Relaxed structures: Mo2C

Films of Mo2C were cut with (001), (010) or (110) faces. Each has the bulk's composition, and bare surfaces. The in-plane lattice was held at the bulk's, and all atoms relaxed.

Mo2C (Pnnm), relaxed in r2SCAN+D3(BJ)-ATM:
{"group": "Pnnm", "cell": {"a": 4.686, "b": 5.237, "c": 3.011}, "sites": [["C", "2a", 0, 0, 0], ["Mo", "4g", 0.2411, 0.3452, 0]]}

The (001) surface of Mo2C (Pnnm), 10.5 Å film, relaxed in r2SCAN:
21
Lattice="4.6957 0 0 0 5.2476 0 0 0 21.9997" pbc="T T F"
C 0 0 6.436
Mo 0.912 1.778 6.613
Mo 3.784 3.469 6.613
C 2.348 2.624 7.898
Mo 3.475 0.806 8.025
Mo 1.221 4.442 8.025
C 0 0 9.511
Mo 1.133 1.807 9.47
Mo 3.563 3.44 9.47
Mo 3.47 0.822 11
C 2.348 2.624 11
Mo 1.226 4.426 11
C 0 0 12.489
Mo 1.133 1.807 12.53
Mo 3.563 3.44 12.53
Mo 3.475 0.806 13.975
Mo 1.221 4.442 13.975
C 2.348 2.624 14.102
Mo 0.912 1.778 15.387
Mo 3.784 3.469 15.387
C 0 0 15.563

The (001) surface of Mo2C (Pnnm), 10.5 Å film, relaxed in PBEsol:
21
Lattice="4.6786 0 0 0 5.2072 0 0 0 21.9997" pbc="T T F"
C 0 0 6.458
Mo 0.925 1.765 6.642
Mo 3.753 3.442 6.642
C 2.339 2.604 7.928
Mo 3.462 0.798 8.04
Mo 1.217 4.409 8.04
C 0 0 9.52
Mo 1.129 1.79 9.481
Mo 3.549 3.417 9.481
Mo 3.459 0.819 11
C 2.339 2.604 11
Mo 1.219 4.389 11
C 0 0 12.48
Mo 1.129 1.79 12.519
Mo 3.549 3.417 12.519
Mo 3.462 0.798 13.96
Mo 1.217 4.409 13.96
C 2.339 2.604 14.071
Mo 0.925 1.765 15.357
Mo 3.753 3.442 15.357
C 0 0 15.541

The (001) surface of Mo2C (Pnnm), 10.5 Å film, relaxed in r2SCAN+D3(BJ)-ATM:
21
Lattice="4.6856 0 0 0 5.2365 0 0 0 21.9997" pbc="T T F"
C 0 0 6.441
Mo 0.913 1.775 6.618
Mo 3.773 3.461 6.618
C 2.343 2.618 7.905
Mo 3.466 0.803 8.03
Mo 1.22 4.434 8.03
C 0 0 9.514
Mo 1.129 1.804 9.474
Mo 3.557 3.432 9.474
Mo 3.461 0.82 11
C 2.343 2.618 11
Mo 1.225 4.417 11
C 0 0 12.486
Mo 1.129 1.804 12.525
Mo 3.557 3.432 12.525
Mo 3.466 0.803 13.969
Mo 1.22 4.434 13.969
C 2.343 2.618 14.094
Mo 0.913 1.775 15.382
Mo 3.773 3.461 15.382
C 0 0 15.558

The (010) surface of Mo2C (Pnnm), 10.4 Å film, relaxed in r2SCAN+D3(BJ)-ATM:
12
Lattice="3.0112 0 0 0 4.6856 0 0 0 22.433" pbc="T T F"
Mo 0 3.581 6.714
C 1.506 2.316 7.168
Mo 0 1.106 8.083
Mo 1.506 3.481 9.103
C 0 0.004 9.904
Mo 1.506 1.227 10.706
Mo 0 3.569 11.727
C 1.506 2.347 12.53
Mo 0 1.139 13.33
Mo 1.506 3.448 14.35
C 0 4.659 15.265
Mo 1.506 1.238 15.719

The (110) surface of Mo2C (Pnnm), 10.4 Å film, relaxed in r2SCAN:
18
Lattice="3.0179 0 0 0 7.0418 0 0 0 22.8387" pbc="T T F"
Mo 0 0.528 6.68
Mo 1.509 5.288 7.67
C 0 3.815 7.777
C 1.509 0.37 7.955
Mo 1.509 2.487 8.271
Mo 0 0.084 9.424
Mo 0 4.484 9.957
Mo 1.509 2.187 11.082
C 0 0.751 11.419
C 1.509 4.272 11.419
Mo 1.509 6.356 11.756
Mo 0 4.06 12.881
Mo 0 1.418 13.415
Mo 1.509 6.056 14.568
C 1.509 1.132 14.883
C 0 4.729 15.061
Mo 1.509 3.255 15.168
Mo 0 0.974 16.159

The (110) surface of Mo2C (Pnnm), 10.4 Å film, relaxed in PBEsol:
18
Lattice="2.9999 0 0 0 7.0003 0 0 0 22.8387" pbc="T T F"
Mo 0 0.547 6.7
Mo 1.5 5.276 7.689
C 0 3.815 7.798
C 1.5 0.383 7.976
Mo 1.5 2.486 8.292
Mo 0 0.102 9.43
Mo 0 4.454 9.967
Mo 1.5 2.173 11.086
C 0 0.746 11.419
C 1.5 4.247 11.419
Mo 1.5 6.32 11.753
Mo 0 4.039 12.872
Mo 0 1.391 13.409
Mo 1.5 6.007 14.547
C 1.5 1.11 14.863
C 0 4.679 15.041
Mo 1.5 3.217 15.149
Mo 0 0.946 16.139

The (110) surface of Mo2C (Pnnm), 10.4 Å film, relaxed in r2SCAN+D3(BJ)-ATM:
18
Lattice="3.0112 0 0 0 7.0268 0 0 0 22.8387" pbc="T T F"
Mo 0 0.53 6.684
Mo 1.506 5.278 7.674
C 0 3.807 7.781
C 1.506 0.369 7.962
Mo 1.506 2.481 8.28
Mo 0 0.085 9.429
Mo 0 4.474 9.959
Mo 1.506 2.183 11.081
C 0 0.749 11.419
C 1.506 4.263 11.419
Mo 1.506 6.342 11.758
Mo 0 4.051 12.88
Mo 0 1.414 13.41
Mo 1.506 6.044 14.559
C 1.506 1.129 14.877
C 0 4.719 15.057
Mo 1.506 3.247 15.164
Mo 0 0.968 16.154
